Crystal record: AgSbF2Br2 (Pmn21)

This crystal was built from CuSbF2Cl2 (Pmn21; itself made from SnFCl by substitution) by replacing Cl by Br, then replacing Cu by Ag.

PBE+D3(BJ): plane-wave DFT (VASP), gave the structure
HSEsol: hybrid DFT (VASP), at the PBE+D3(BJ) geometry
PET-MAD-S 1.6+D3(BJ): machine-learned potential, relaxed for itself

Computing times, on virtual CPUs of a shared server
Method | k-points | One run
PBE+D3(BJ) (VASP) | 6×4×3 | 4.4 min on 1 CPU
r2SCAN+D4 (VASP) | 6×4×3 | 7.5 min on 4 CPUs
HSEsol (VASP) | 4×2×2 | 10 min on 8 CPUs
PET-MAD-S 1.6+D3(BJ) | n/a | under 1 s on 1 CPU
One run is the wall time to compute the 12-atom cell from scratch, at fixed geometry with those k-points, plus any analysis of its bands, orbitals and charges, which differs between methods.

An atom moved by 1.2 Å as the cell relaxed, so its bonds may not be those that it was built with. The cell's proportions changed by 23% as it relaxed. A machine-learned potential finds that this structure, once disturbed, distorts and gains at least 32 meV per atom. The formation energy's elemental references include the Br2 molecule.

The crystal is orthorhombic (Pmn21). Its primitive cell in extended XYZ format, in Å:
12
Lattice="4.0555 0 0 0 7.4916 0 0 0 8.5709" pbc="T T T"
F 0 3.93 0.082
F 2.028 5.544 0.157
F 0 1.948 4.442
F 2.028 3.562 4.368
Br 0 5.174 2.852
Br 2.028 6.602 5.707
Br 0 0.89 1.422
Br 2.028 2.318 7.137
Ag 2.028 0.189 3.21
Ag 0 7.302 7.496
Sb 0 3.778 5.133
Sb 2.028 3.713 0.848

At 0 K, PET-MAD-S 1.6+D3(BJ) finds a vibration that is very soft or unstable.

Property | PBE+D3(BJ) | HSEsol | PET-MAD-S 1.6+D3(BJ)
Band gap (eV) | 1.95 | 3.05 | n/a
Formation energy (eV/atom) | −1.296 | n/a | −1.415
Volume per atom (Å³) | 21.70 | n/a | 20.86
Harmonic-mean electron mass (m_e) | 0.364 | n/a | n/a

In PBE+D3(BJ) the gap is direct; the valence edge is mainly Br p and Ag d; the conduction edge is mainly Ag s and Sb p.